AgPt2Cu (Pmmm)

AgPt2Cu was derived from CoPt2Cu (Pmmm) by replacing Co by Ag.

Method
Our DFT code relaxed the cell in PBEsol, with our DFT code's soft PAW datasets, plane waves to 420 eV, Gaussian smearing of 0.1 eV. That geometry also served for rev-vdW-DF2+SOC (VASP). A copy was also relaxed with the hybrid HSE06 (our DFT code) and the machine-learned potential SevenNet-0.

Computing times, on virtual CPUs of a shared AMD EPYC server
Method | k-points | One run
PBEsol (our DFT code) | 13×10×7 | 33 s on 1 CPU
rev-vdW-DF2+SOC (VASP) | 13×10×7 | not given
r2SCAN (our DFT code) | 13×10×7 | 27 s on 1 CPU
HSE06 (our DFT code) | 11×8×6 | 36 s on 4 CPUs
SevenNet-0 | n/a | under 1 s on 1 CPU
One run is the wall time to compute the 4-atom cell from scratch, at fixed geometry with those k-points, plus any analysis of its bands, orbitals and charges, which differs between methods.

The Fermi velocity is from interpolated bands, which at times puts it 10 to 20% too low. HSE06 tends to make a metal's bands too wide and its moments too large, so a GGA is often nearer to measurement. The density of states is a broadened average over interpolated bands, and can be 20% or more from the value at the Fermi level itself.

Properties
Property | PBEsol | HSE06 | rev-vdW-DF2+SOC | SevenNet-0
Formation energy (eV/atom) | 0.016 | −0.040 | n/a | −0.041
Volume per atom (Å³) | 14.56 | 15.01 | n/a | 15.46
Bulk modulus (GPa) | 205 | n/a | n/a | 172
Density of states at E_F (states/eV per atom) | 0.94 | 0.38 | 0.85 | n/a
Shear modulus (GPa) | 46 | n/a | n/a | 39
Debye temperature from elasticity (K) | 234 | n/a | n/a | 218
Highest phonon at Γ (cm⁻¹) | 211 | 196 | n/a | 189
Mean Fermi velocity (10⁵ m/s) | 3.8 | 8.0 | n/a | n/a

It has no band gap in PBEsol, and the states at the Fermi level are mainly Pt d. It has none in HSE06 either.

Stability
At 0 K, PBEsol finds no imaginary vibration at the zone centre.

Structure
The crystal is orthorhombic (Pmmm). Its primitive cell in POSCAR format:
AgPt2Cu
1.0
2.7416 0 0
0 3.8255 0
0 0 5.552
Ag Cu Pt
1 1 2
Direct
0 0 0
0 0 0.5
0.5 0.5 0.2624
0.5 0.5 0.7376